Computed properties of Zr2InSn (P4/mmm)

Zr2InSn was modelled from Zr2InAl (P4/mmm) by replacing Al by Sn.

Our DFT code relaxed the cell in r2SCAN, with our DFT code's soft PAW datasets, plane waves to 500 eV, Gaussian smearing of 0.1 eV. A copy was also relaxed with the hybrid HSE06 (our DFT code).

Computing times, on virtual CPUs of a shared AMD EPYC server
Method | k-points | One run
r2SCAN (our DFT code) | 12×12×4 | 30 s on 1 CPU
r2SCAN+SOC (our DFT code) | 12×12×4 | 56 s on 1 CPU
HSE06 (our DFT code) | 10×10×3 | 37 s on 2 CPUs
One run is the wall time to compute the 4-atom cell from scratch, at fixed geometry with those k-points, plus any analysis of its bands, orbitals and charges, which differs between methods.

The plasma energy is the unscreened one, from the bands' slopes on the Fermi surface, which was sampled on a fine grid of its own, and not on the k-mesh. It is not the plasmon's energy, which is shifted by transitions between bands. Among metals that have been measured, Drude fits to optical data mostly come within 10% of such values for simple and noble metals. They are up to about 40% lower for transition metals and their compounds, and lower still for strongly correlated ones. The mean over directions is a root mean square, and can be far from the value in any one direction: here the values in the basal plane and along c differ by a factor of up to 1.6. The resistivity is only the part that phonons cause in a perfect, ordered crystal, by the Boltzmann equation with harmonic phonons and no thermal expansion. In tests, half of 74 compounds measured 1.1 to 2 times r2SCAN's value, or 1.2 to 2.1 times PBEsol's, in part from their defects. A quarter measured more, carbides often several times as much, and a few about a third less than was computed. The mean over directions is the inverse of the mean conductivity, and is near a polycrystal's value. HSE06 tends to make a metal's bands too wide and its moments too large, so a GGA is often nearer to measurement.

Property | Method and value
Formation energy (eV/atom) | r2SCAN gives −0.440, HSE06 gives −0.438
Volume per atom (Å³) | r2SCAN gives 22.09, HSE06 gives 21.97
Resistivity from phonons at 300 K (mean over directions), in μΩ cm | r2SCAN gives 18.9
Drude plasma energy (mean over directions), in eV | r2SCAN gives 4.85

It has no band gap in r2SCAN, and the states at the Fermi level are mainly Zr d. It has none in HSE06 either. BLYP in the program Quantum ESPRESSO disagrees on the formation energy, giving −0.210 eV/atom.

At 0 K, r2SCAN finds no imaginary vibration in a supercell of 128 atoms.

The crystal is tetragonal, P4/mmm (No. 123), with a = 3.177 Å, c = 8.757 Å. Its sites are Sn 1d (1/2, 1/2, 1/2); Zr 2g (0, 0, 0.252); In 1c (1/2, 1/2, 0).